Relaxed structures: Ca4BiSe2I

In Ca4BiSe2I, a fraction x of the Se atoms was replaced by S. Every composition used one cell of 8 atoms with 2 of these sites, and the atoms and the lattice relaxed.

Ca4BiSe2I (I4/mmm), relaxed in WC (GPAW):
{"group": "I4/mmm", "cell": {"a": 6.146, "c": 12.406}, "sites": [["Bi", "2a", 0, 0, 0], ["Ca", "4c", 0, 0.5, 0], ["Ca", "4e", 0, 0, 0.2418], ["I", "2b", 0, 0, 0.5], ["Se", "4d", 0, 0.5, 0.25]]}

Ca4BiSe2I (I4/mmm), relaxed in MS-PBEl (VASP):
{"group": "I4/mmm", "cell": {"a": 6.283, "c": 12.73}, "sites": [["Bi", "2a", 0, 0, 0], ["Ca", "4c", 0, 0.5, 0], ["Ca", "4e", 0, 0, 0.2402], ["I", "2b", 0, 0, 0.5], ["Se", "4d", 0, 0.5, 0.25]]}

Ca4BiSe2I (I4/mmm), relaxed in HISS+SOC (our DFT code):
{"group": "I4/mmm", "cell": {"a": 6.215, "c": 12.589}, "sites": [["Bi", "2a", 0, 0, 0], ["Ca", "4c", 0, 0.5, 0], ["Ca", "4e", 0, 0, 0.2398], ["I", "2b", 0, 0, 0.5], ["Se", "4d", 0, 0.5, 0.25]]}

Ca4BiSeSI (I-4m2), relaxed in PBEsol (our DFT code):
{"group": "I-4m2", "cell": {"a": 6.087, "c": 12.302}, "sites": [["Bi", "2a", 0, 0, 0], ["Ca", "4e", 0, 0, 0.2425], ["Ca", "4f", 0, 0.5, 0.0123], ["I", "2b", 0, 0, 0.5], ["S", "2c", 0, 0.5, 0.25], ["Se", "2d", 0, 0.5, 0.75]]}

Ca4BiSeSI (I-4m2), relaxed in WC (GPAW):
{"group": "I-4m2", "cell": {"a": 6.096, "c": 12.321}, "sites": [["Bi", "2a", 0, 0, 0], ["Ca", "4e", 0, 0, 0.2424], ["Ca", "4f", 0, 0.5, 0.0124], ["I", "2b", 0, 0, 0.5], ["S", "2c", 0, 0.5, 0.25], ["Se", "2d", 0, 0.5, 0.75]]}

Ca4BiSeSI (I-4m2), relaxed in MS-PBEl (VASP):
{"group": "I-4m2", "cell": {"a": 6.23, "c": 12.652}, "sites": [["Bi", "2a", 0, 0, 0], ["Ca", "4e", 0, 0, 0.2406], ["Ca", "4f", 0, 0.5, 0.0135], ["I", "2b", 0, 0, 0.5], ["S", "2c", 0, 0.5, 0.25], ["Se", "2d", 0, 0.5, 0.75]]}

Ca4BiSeSI (I-4m2), relaxed in HSE06 (VASP):
{"group": "I-4m2", "cell": {"a": 6.169, "c": 12.521}, "sites": [["Bi", "2a", 0, 0, 0], ["Ca", "4e", 0, 0, 0.2409], ["Ca", "4f", 0, 0.5, 0.0136], ["I", "2b", 0, 0, 0.5], ["S", "2c", 0, 0.5, 0.25], ["Se", "2d", 0, 0.5, 0.75]]}

Ca4BiSeSI (I-4m2), relaxed in HISS+SOC (our DFT code):
{"group": "I-4m2", "cell": {"a": 6.16, "c": 12.505}, "sites": [["Bi", "2a", 0, 0, 0], ["Ca", "4e", 0, 0, 0.2405], ["Ca", "4f", 0, 0.5, 0.0139], ["I", "2b", 0, 0, 0.5], ["S", "2c", 0, 0.5, 0.25], ["Se", "2d", 0, 0.5, 0.75]]}

Ca4BiSeSI (I-4m2), relaxed in LDA (CP2K):
{"group": "I-4m2", "cell": {"a": 6.029, "c": 12.154}, "sites": [["Bi", "2a", 0, 0, 0], ["Ca", "4e", 0, 0, 0.2424], ["Ca", "4f", 0, 0.5, 0.0107], ["I", "2b", 0, 0, 0.5], ["S", "2c", 0, 0.5, 0.25], ["Se", "2d", 0, 0.5, 0.75]]}

Ca4BiS2I (I4/mmm), unstable to distortion according to a learned potential, relaxed in MS-PBEl (VASP):
{"group": "I4/mmm", "cell": {"a": 6.18, "c": 12.524}, "sites": [["Bi", "2a", 0, 0, 0], ["Ca", "4c", 0, 0.5, 0], ["Ca", "4e", 0, 0, 0.2412], ["I", "2b", 0, 0, 0.5], ["S", "4d", 0, 0.5, 0.25]]}

Ca4BiS2I (I4/mmm), unstable to distortion according to a learned potential, relaxed in HISS+SOC (our DFT code):
{"group": "I4/mmm", "cell": {"a": 6.111, "c": 12.36}, "sites": [["Bi", "2a", 0, 0, 0], ["Ca", "4c", 0, 0.5, 0], ["Ca", "4e", 0, 0, 0.2416], ["I", "2b", 0, 0, 0.5], ["S", "4d", 0, 0.5, 0.25]]}
